Orthorhombic Hf11VO24 from first principles

This crystal was built from Zr11VO24 (Pmm2) by replacing Zr by Hf.

Method
The geometry is from PBE (420 eV cutoff) under symmetry constraints. Single-point runs followed with the hybrid HSE06. Values from the machine-learned potential CHGNet 0.3.0 follow a separate relaxation.

Computing times, on virtual CPUs of a shared Intel Xeon (Granite Rapids) server
Method | k-points | One run
PBE | 4×3×6 | 4.4 min on 16 CPUs
r2SCAN | 4×3×6 | 4.3 min on 12 CPUs
HSE06 | 2×2×3 | 12 min on 12 CPUs
CHGNet 0.3.0 | n/a | 1.2 s on 1 CPU
One run is the wall time to compute the 36-atom cell from scratch, at fixed geometry with those k-points, plus any analysis of its bands, orbitals and charges, which differs between methods.

A machine-learned potential finds that this structure, once disturbed, distorts and gains at least 23 meV per atom. The spins were started parallel, and another order may lie lower.

Structure
Orthorhombic, Pmm2 (No. 25), with a = 7.236 Å, b = 10.689 Å, c = 5.266 Å
O 4i (0.248, 0.1671, 0.451), 4i (0.269, 0.1695, 0.951), 2f (0.266, 1/2, 0.415), 2f (0.209, 1/2, 0.913), 2g (0, 0.3222, 0.044), 2g (0, 0.3405, 0.537), 1a (0, 0, 0.573), 1a (0, 0, 0.062), 1c (1/2, 0, 0.566), 1c (1/2, 0, 0.075), 2h (1/2, 0.3550, 0.072), 2h (1/2, 0.3278, 0.566)
V 1d (1/2, 1/2, 0.280)
Hf 2e (0.256, 0, 0.760), 4i (0.247, 0.3325, 0.744), 2g (0, 0.1656, 0.263), 1b (0, 1/2, 0.218), 2h (1/2, 0.1751, 0.251)

Properties
Property | Method and value
Band gap (eV) | PBE gives 0.36, HSE06 gives 3.11
Formation energy (eV/atom) | PBE gives −3.299
Spin moment per atom (μB) | PBE gives 0.03, HSE06 gives 0.03
Volume per atom (Å³) | PBE gives 11.31, CHGNet 0.3.0 gives 11.29

In PBE the valence edge is mainly V d; the conduction edge is mainly V d.

Stability
At 0 K, CHGNet 0.3.0 finds it unstable, with imaginary vibration at the zone centre (down to 47i cm⁻¹).